Relaxed structures: ZrIr

Films of ZrIr with (001) faces were cut to different thicknesses. Each has the bulk's composition, and bare surfaces. The in-plane lattice was held at the bulk's, and all atoms relaxed.

ZrIr (Cmcm), relaxed in r2SCAN:
{"group": "Cmcm", "cell": {"a": 3.428, "b": 19.691, "c": 4.338}, "sites": [["Ir", "4c", 0, 0.3323, 0.25], ["Ir", "4c", 0, 0.4435, 0.75], ["Zr", "4c", 0, 0.0611, 0.75], ["Zr", "4c", 0, 0.1951, 0.25]]}

ZrIr (Cmcm), relaxed in PBEsol:
{"group": "Cmcm", "cell": {"a": 3.406, "b": 19.506, "c": 4.312}, "sites": [["Ir", "4c", 0, 0.3323, 0.25], ["Ir", "4c", 0, 0.4432, 0.75], ["Zr", "4c", 0, 0.061, 0.75], ["Zr", "4c", 0, 0.1949, 0.25]]}

The (001) surface of ZrIr (Cmcm), 4.3 Å film, relaxed in r2SCAN:
8
Lattice="9.9914 0.0049 0 -0.5896 3.3765 0 0 0 15.1562" pbc="T T F"
Zr 1.004 0.175 6.365
Ir 3.065 2.275 6.492
Ir 8.528 1.489 6.757
Zr 5.869 2.764 6.785
Zr 3.533 0.617 8.372
Ir 0.874 1.892 8.399
Ir 6.336 1.106 8.664
Zr 8.398 3.206 8.791

The (001) surface of ZrIr (Cmcm), 4.3 Å film, relaxed in PBEsol:
8
Lattice="9.9006 0 0 -0.5859 3.3553 0 0 0 15.1562" pbc="T T F"
Zr 0.997 0.174 6.365
Ir 3.033 2.258 6.493
Ir 8.444 1.474 6.767
Zr 5.807 2.743 6.783
Zr 3.508 0.613 8.373
Ir 0.871 1.881 8.389
Ir 6.282 1.097 8.664
Zr 8.317 3.181 8.792

The (001) surface of ZrIr (Cmcm), 6.5 Å film, relaxed in r2SCAN:
12
Lattice="9.9914 0.0049 0 -0.5896 3.3765 0 0 0 17.3124" pbc="T T F"
Zr 1.171 0.204 6.411
Ir 8.448 1.475 6.596
Ir 2.911 2.248 6.606
Zr 5.805 2.753 6.613
Zr 3.684 0.643 8.656
Ir 6.373 1.113 8.656
Ir 0.893 1.896 8.656
Zr 8.348 3.197 8.656
Ir 8.448 1.475 10.716
Ir 2.911 2.248 10.706
Zr 5.805 2.753 10.699
Zr 1.171 0.204 10.902

The (001) surface of ZrIr (Cmcm), 6.5 Å film, relaxed in PBEsol:
12
Lattice="9.9006 0 0 -0.5859 3.3553 0 0 0 17.3124" pbc="T T F"
Zr 1.144 0.2 6.418
Ir 8.389 1.465 6.606
Ir 2.89 2.233 6.615
Zr 5.728 2.729 6.631
Zr 3.652 0.638 8.656
Ir 6.326 1.105 8.656
Ir 0.895 1.885 8.656
Zr 8.275 3.174 8.656
Ir 8.389 1.465 10.707
Ir 2.89 2.233 10.697
Zr 5.728 2.729 10.681
Zr 1.144 0.2 10.895

The (001) surface of ZrIr (Cmcm), 8.6 Å film, relaxed in r2SCAN:
16
Lattice="9.9914 0.0049 0 -0.5896 3.3765 0 0 0 19.4685" pbc="T T F"
Zr 1.195 0.209 6.364
Ir 8.711 1.521 6.593
Ir 3.026 2.268 6.639
Zr 5.736 2.741 6.639
Zr 3.724 0.65 8.633
Ir 6.442 1.125 8.613
Ir 0.893 1.896 8.614
Zr 8.308 3.19 8.605
Zr 5.677 2.731 10.836
Zr 1.094 0.191 10.864
Ir 8.508 1.486 10.854
Ir 2.96 2.257 10.855
Zr 3.666 0.64 12.829
Ir 6.375 1.113 12.83
Ir 0.691 1.86 12.875
Zr 8.207 3.173 13.104

The (001) surface of ZrIr (Cmcm), 8.6 Å film, relaxed in PBEsol:
16
Lattice="9.9006 0 0 -0.5859 3.3553 0 0 0 19.4685" pbc="T T F"
Zr 1.17 0.204 6.376
Ir 8.604 1.502 6.613
Ir 2.987 2.25 6.647
Zr 5.686 2.722 6.66
Zr 3.691 0.645 8.637
Ir 6.38 1.114 8.637
Ir 0.888 1.884 8.61
Zr 8.23 3.166 8.622
Zr 1.085 0.189 10.846
Ir 2.935 2.241 10.831
Zr 5.624 2.711 10.831
Ir 8.427 1.471 10.859
Zr 3.629 0.634 12.809
Ir 6.328 1.105 12.821
Ir 0.711 1.853 12.856
Zr 8.145 3.151 13.093
